Relaxed structures: WMo

Films of WMo with (100) faces were cut to different thicknesses. Each has the bulk's composition, and bare surfaces. The in-plane lattice was held at the bulk's, and all atoms relaxed.

The (100) surface of WMo (Cmmm), 11.0 Å film, relaxed in PBEsol (Quantum ESPRESSO):
14
Lattice="4.4275 0 0 0 4.4537 0 0 0 22.4365" pbc="T T F"
Mo 0 2.227 6.65
W 2.214 0 6.669
Mo 0 0 8.049
W 2.214 2.227 8.056
W 2.214 0 9.654
Mo 0 2.227 9.652
Mo 0 0 11.218
W 2.214 2.227 11.218
W 2.214 0 12.782
Mo 0 2.227 12.784
Mo 0 0 14.388
W 2.214 2.227 14.38
W 2.214 0 15.768
Mo 0 2.227 15.787
